Crystal record: ScTaO4 (Pmn21)

The starting structure is that of TiO2 (Pnma), with Ti replaced by equal parts of Sc and Ta in one ordered arrangement.

Method
Our DFT code relaxed the cell in PBEsol, with our DFT code's soft PAW datasets, plane waves to 420 eV, Gaussian smearing of 0.02 eV. That geometry also served for the hybrid HSE03 (VASP). A copy was also relaxed with the machine-learned potential SevenNet-l3i5 and r2SCAN (our DFT code).

Computing times, on virtual CPUs of a shared Intel Xeon (Granite Rapids) server
Method | k-points | One run
PBEsol (our DFT code) | 6×4×3 | 82 s on 1 CPU
r2SCAN (our DFT code) | 6×4×3 | 61 s on 1 CPU
HSE03 (VASP) | 4×2×2 | not given
SevenNet-l3i5 | n/a | under 1 s on 1 CPU
One run is the wall time to compute the 12-atom cell from scratch, at fixed geometry with those k-points, plus any analysis of its bands, orbitals and charges, which differs between methods.

The relaxed crystal lies within 0.1 Å of the higher symmetry Imm2. In a test of crystals so near a higher symmetry, about one in twenty had stopped over 1 meV per atom short of its minimum.

Structure
The crystal is orthorhombic (Pmn21). Its primitive cell in extended XYZ format, in Å:
12
Lattice="3.9128 0 0 0 6.3204 0 0 0 9.3837" pbc="T T T"
O 0 1.589 0.705
O 1.956 6.298 2.427
O 0 3.081 7.084
O 1.956 1.567 8.518
O 0 4.753 3.826
O 1.956 3.24 2.392
O 0 0.023 7.119
O 1.956 4.731 5.397
Sc 1.956 1.596 1.303
Sc 0 4.724 5.995
Ta 0 1.563 8.115
Ta 1.956 4.757 3.423

Sc has 5 O at 1.97 to 2.17 Å; Ta has 5 O at 1.83 to 2.00 Å.

Properties
Property | PBEsol | HSE03 | SevenNet-l3i5 | r2SCAN
Band gap (eV) | 4.09 | 5.46 | n/a | 4.65
Formation energy (eV/atom) | −3.140 | n/a | −3.120 | −3.340
Volume per atom (Å³) | 19.34 | n/a | 19.91 | 19.47
Bulk modulus (GPa) | 112 | n/a | 108 | n/a
Harmonic-mean electron mass (m_e) | 0.875 | n/a | n/a | 0.910
Shear modulus (GPa) | 25 | n/a | 24 | n/a

In PBEsol the gap is indirect; the valence edge is mainly O p; the conduction edge is mainly Ta d and Sc d.

Stability
At 0 K, PBEsol finds no imaginary vibration at the zone centre.